Relaxed structures: TiSe2

A uniaxial stress strained TiSe2 along [1-100]. Positive strain is tensile. The atoms and the rest of the lattice relaxed, so that the only stress is the imposed one.

TiSe2 (P-3m1), relaxed in vdW-DF3-opt1 (Quantum ESPRESSO):
{"group": "P-3m1", "cell": {"a": 3.501, "c": 5.941}, "sites": [["Se", "2d", "1/3", "2/3", 0.2596], ["Ti", "1a", 0, 0, 0]]}

TiSe2 (P-3m1), -2.4% uniaxial strain along [1-100], relaxed in r2SCAN+D3(BJ) (our DFT code):
{"group": "C2/m", "cell": {"a": 5.975, "b": 3.553, "c": 6.078, "beta": 90.57}, "sites": [["Se", "4i", 0.167, 0.5, 0.2525], ["Ti", "2a", 0, 0, 0]]}

TiSe2 (P-3m1), -2.4% uniaxial strain along [1-100], relaxed in rVV10 (our DFT code):
{"group": "C2/m", "cell": {"a": 6.054, "b": 3.6, "c": 6.102, "beta": 90.55}, "sites": [["Se", "4i", 0.167, 0.5, 0.2562], ["Ti", "2a", 0, 0, 0]]}

TiSe2 (P-3m1), -2.4% uniaxial strain along [1-100], relaxed in LDA (VASP):
{"group": "C2/m", "cell": {"a": 5.819, "b": 3.461, "c": 5.831, "beta": 90.56}, "sites": [["Se", "4i", 0.1668, 0.5, 0.2668], ["Ti", "2a", 0, 0, 0]]}

TiSe2 (P-3m1), -2.4% uniaxial strain along [1-100], relaxed in vdW-DF3-opt1 (Quantum ESPRESSO):
{"group": "C2/m", "cell": {"a": 5.918, "b": 3.518, "c": 5.98, "beta": 90.54}, "sites": [["Se", "4i", 0.1668, 0.5, 0.2604], ["Ti", "2a", 0, 0, 0]]}

TiSe2 (P-3m1), -1.2% uniaxial strain along [1-100], relaxed in r2SCAN+D3(BJ) (our DFT code):
{"group": "C2/m", "cell": {"a": 6.048, "b": 3.544, "c": 6.058, "beta": 90.27}, "sites": [["Se", "4i", 0.1668, 0.5, 0.2522], ["Ti", "2a", 0, 0, 0]]}

TiSe2 (P-3m1), -1.2% uniaxial strain along [1-100], relaxed in rVV10 (our DFT code):
{"group": "C2/m", "cell": {"a": 6.128, "b": 3.591, "c": 6.079, "beta": 90.26}, "sites": [["Se", "4i", 0.1668, 0.5, 0.2559], ["Ti", "2a", 0, 0, 0]]}

TiSe2 (P-3m1), -1.2% uniaxial strain along [1-100], relaxed in LDA (VASP):
{"group": "C2/m", "cell": {"a": 5.89, "b": 3.451, "c": 5.812, "beta": 90.26}, "sites": [["Se", "4i", 0.1667, 0.5, 0.2664], ["Ti", "2a", 0, 0, 0]]}

TiSe2 (P-3m1), -1.2% uniaxial strain along [1-100], relaxed in vdW-DF3-opt1 (Quantum ESPRESSO):
{"group": "C2/m", "cell": {"a": 5.99, "b": 3.51, "c": 5.958, "beta": 90.25}, "sites": [["Se", "4i", 0.1666, 0.5, 0.2601], ["Ti", "2a", 0, 0, 0]]}

TiSe2 (P-3m1), +1.2% uniaxial strain along [1-100], relaxed in r2SCAN+D3(BJ) (our DFT code):
{"group": "C2/m", "cell": {"a": 6.195, "b": 3.526, "c": 6.019, "beta": 90.25}, "sites": [["Se", "4i", 0.1666, 0.5, 0.7484], ["Ti", "2a", 0, 0, 0]]}

TiSe2 (P-3m1), +1.2% uniaxial strain along [1-100], relaxed in rVV10 (our DFT code):
{"group": "C2/m", "cell": {"a": 6.277, "b": 3.572, "c": 6.042, "beta": 90.23}, "sites": [["Se", "4i", 0.1666, 0.5, 0.7448], ["Ti", "2a", 0, 0, 0]]}

TiSe2 (P-3m1), +1.2% uniaxial strain along [1-100], relaxed in LDA (VASP):
{"group": "C2/m", "cell": {"a": 6.033, "b": 3.433, "c": 5.781, "beta": 90.22}, "sites": [["Se", "4i", 0.1668, 0.5, 0.7347], ["Ti", "2a", 0, 0, 0]]}

TiSe2 (P-3m1), +1.2% uniaxial strain along [1-100], relaxed in vdW-DF3-opt1 (Quantum ESPRESSO):
{"group": "C2/m", "cell": {"a": 6.136, "b": 3.491, "c": 5.925, "beta": 90.22}, "sites": [["Se", "4i", 0.1668, 0.5, 0.7409], ["Ti", "2a", 0, 0, 0]]}

TiSe2 (P-3m1), +2.4% uniaxial strain along [1-100], relaxed in r2SCAN+D3(BJ) (our DFT code):
{"group": "C2/m", "cell": {"a": 6.269, "b": 3.519, "c": 5.994, "beta": 90.46}, "sites": [["Se", "4i", 0.1666, 0.5, 0.7486], ["Ti", "2a", 0, 0, 0]]}

TiSe2 (P-3m1), +2.4% uniaxial strain along [1-100], relaxed in rVV10 (our DFT code):
{"group": "C2/m", "cell": {"a": 6.351, "b": 3.563, "c": 6.023, "beta": 90.43}, "sites": [["Se", "4i", 0.1666, 0.5, 0.7451], ["Ti", "2a", 0, 0, 0]]}

TiSe2 (P-3m1), +2.4% uniaxial strain along [1-100], relaxed in LDA (VASP):
{"group": "C2/m", "cell": {"a": 6.105, "b": 3.424, "c": 5.768, "beta": 90.42}, "sites": [["Se", "4i", 0.1671, 0.5, 0.7353], ["Ti", "2a", 0, 0, 0]]}

TiSe2 (P-3m1), +2.4% uniaxial strain along [1-100], relaxed in vdW-DF3-opt1 (Quantum ESPRESSO):
{"group": "C2/m", "cell": {"a": 6.208, "b": 3.482, "c": 5.911, "beta": 90.43}, "sites": [["Se", "4i", 0.1669, 0.5, 0.7414], ["Ti", "2a", 0, 0, 0]]}

TiSe2 (P-3m1), +2.4% uniaxial strain along [1-100], other dimensions held, relaxed in r2SCAN+D3(BJ) (our DFT code):
{"group": "C2/m", "cell": {"a": 6.269, "b": 3.535, "c": 6.041, "beta": 90.0}, "sites": [["Se", "4i", 0.1681, 0.5, 0.7507], ["Ti", "2a", 0, 0, 0]]}

TiSe2 (P-3m1), +2.4% uniaxial strain along [1-100], other dimensions held, relaxed in rVV10 (our DFT code):
{"group": "C2/m", "cell": {"a": 6.351, "b": 3.581, "c": 6.06, "beta": 90.0}, "sites": [["Se", "4i", 0.168, 0.5, 0.7469], ["Ti", "2a", 0, 0, 0]]}

TiSe2 (P-3m1), +2.4% uniaxial strain along [1-100], other dimensions held, relaxed in LDA (VASP):
{"group": "C2/m", "cell": {"a": 6.105, "b": 3.442, "c": 5.795, "beta": 90.0}, "sites": [["Se", "4i", 0.1683, 0.5, 0.7368], ["Ti", "2a", 0, 0, 0]]}

TiSe2 (P-3m1), +2.4% uniaxial strain along [1-100], other dimensions held, relaxed in vdW-DF3-opt1 (Quantum ESPRESSO):
{"group": "C2/m", "cell": {"a": 6.208, "b": 3.5, "c": 5.942, "beta": 90.0}, "sites": [["Se", "4i", 0.1682, 0.5, 0.7431], ["Ti", "2a", 0, 0, 0]]}
